Computed properties of In5P2As2Sb (Cm)

The starting structure is that of InAs (F-43m), with 2/5 of the As replaced by P and 1/5 of the As replaced by Sb in one ordered arrangement.

Method
The geometry is from r2SCAN (our DFT code, 500 eV cutoff) under symmetry constraints. Single-point runs followed with the hybrid HSE06 (VASP). Values from PBEsol (our DFT code) follow a separate relaxation.

Computing times, on virtual CPUs of a shared AMD EPYC server
Method | k-points | One run
r2SCAN (our DFT code) | 6×6×6 | 4 min on 1 CPU
PBEsol (our DFT code) | 6×6×6 | 2.4 min on 1 CPU
r2SCAN+D3(BJ)-ATM (our DFT code) | 6×6×6 | 2 min on 1 CPU
HSE06 (VASP) | 4×4×4 | not given
HISS+SOC (our DFT code) | 4×4×4 | 3.3 min on 16 CPUs
One run is the wall time to compute the 10-atom cell from scratch, at fixed geometry with those k-points, plus any analysis of its bands, orbitals and charges, which differs between methods. Semilocal runs correct the energies, forces and stresses of HISS+SOC (our DFT code) for a coarse k-mesh, and a single run's time leaves them out.

Spin-orbit coupling is left out of the properties listed below, though the crystal holds Sb. The formation energy's elemental references include orthorhombic P.

Structure
{"space_group": "Cm (No. 8)", "abc_angstrom": [14.345, 4.326, 10.583], "angles": [90, 119.61, 90], "sites": [["P", "2a", 0.4018, 0, 0.5985], ["P", "2a", 0.7978, 0, 0.2002], ["As", "2a", 0.997, 0, 0.9892], ["As", "2a", 0.2028, 0, 0.8112], ["In", "2a", 0.3973, 0, 0.8386], ["In", "2a", 0.5993, 0, 0.6652], ["In", "2a", 0.8134, 0, 0.4529], ["In", "2a", 0.9865, 0, 0.2313], ["In", "2a", 0.2027, 0, 0.0614], ["Sb", "2a", 0.6014, 0, 0.4014]]}

Properties
Method | Band gap (eV) | Formation energy (eV/atom) | Volume per atom (Å³) | Bulk modulus (GPa)
r2SCAN | 0.16 | −0.336 | 28.55 | n/a
HSE06 | 0.45 | n/a | n/a | n/a
PBEsol | 0.00 | −0.159 | 28.17 | 56

The r2SCAN gap is so narrow that the bands may be crossed or inverted. The hybrid HISS+SOC in our DFT code disagrees on the band gap, giving 0.80 eV.

Stability
At 0 K, r2SCAN finds no imaginary vibration at the zone centre.